Crystal record: CaYSn2 (Amm2)

CaYSn2 was built from CaYSi2 (Amm2) by replacing Si by Sn.

The geometry is from r2SCAN (our DFT code, 500 eV cutoff) under symmetry constraints. Values from PBEsol (our DFT code) follow a separate relaxation.

Computing times, on virtual CPUs of a shared AMD EPYC server
Method | k-points | One run
r2SCAN (our DFT code) | 11×10×10 | 93 s on 1 CPU
PBEsol (our DFT code) | 11×10×10 | 52 s on 1 CPU
TPSS (VASP) | 11×10×10 | not given
HSE06 (our DFT code) | 9×8×8 | 68 s on 6 CPUs
HSEsol (our DFT code) | 9×8×8 | 97 s on 6 CPUs
One run is the wall time to compute the 4-atom cell from scratch, at fixed geometry with those k-points, plus any analysis of its bands, orbitals and charges, which differs between methods.

The plasma energy is the unscreened one, from the bands' slopes on the Fermi surface, which was sampled on a fine grid of its own, and not on the k-mesh. It is not the plasmon's energy, which is shifted by transitions between bands. Among metals that have been measured, Drude fits to optical data mostly come within 10% of such values for simple and noble metals. They are up to about 40% lower for transition metals and their compounds, and lower still for strongly correlated ones. The mean over directions is a root mean square. The resistivity is only the part that phonons cause in a perfect, ordered crystal, by the Boltzmann equation with harmonic phonons and no thermal expansion. In tests, half of 74 compounds measured 1.1 to 2 times r2SCAN's value, or 1.2 to 2.1 times PBEsol's, in part from their defects. A quarter measured more, carbides often several times as much, and a few about a third less than was computed. The mean over directions is the inverse of the mean conductivity, and is near a polycrystal's value.

The crystal is orthorhombic (Amm2). Its primitive cell in POSCAR format:
CaYSn2
1.0
4.2769 0 0
0 2.3283 5.7495
0 -2.3283 5.7495
Sn Ca Y
2 1 1
Direct
0 0.2673 0.2673
0.5 0.4456 0.4456
0 0.9941 0.9941
0.5 0.7248 0.7248

Property | r2SCAN | PBEsol
Formation energy (eV/atom) | −0.771 | −0.744
Volume per atom (Å³) | 28.63 | 27.66
Resistivity from phonons at 300 K (mean over directions), in μΩ cm | 49.5 | 41.2
Drude plasma energy (mean over directions), in eV | 3.28 | 3.27

It has no band gap in r2SCAN, and the states at the Fermi level are mainly Y d and Sn p. It has none in HSE06 or HSEsol either.

At 0 K, r2SCAN finds no imaginary vibration in a supercell of 144 atoms.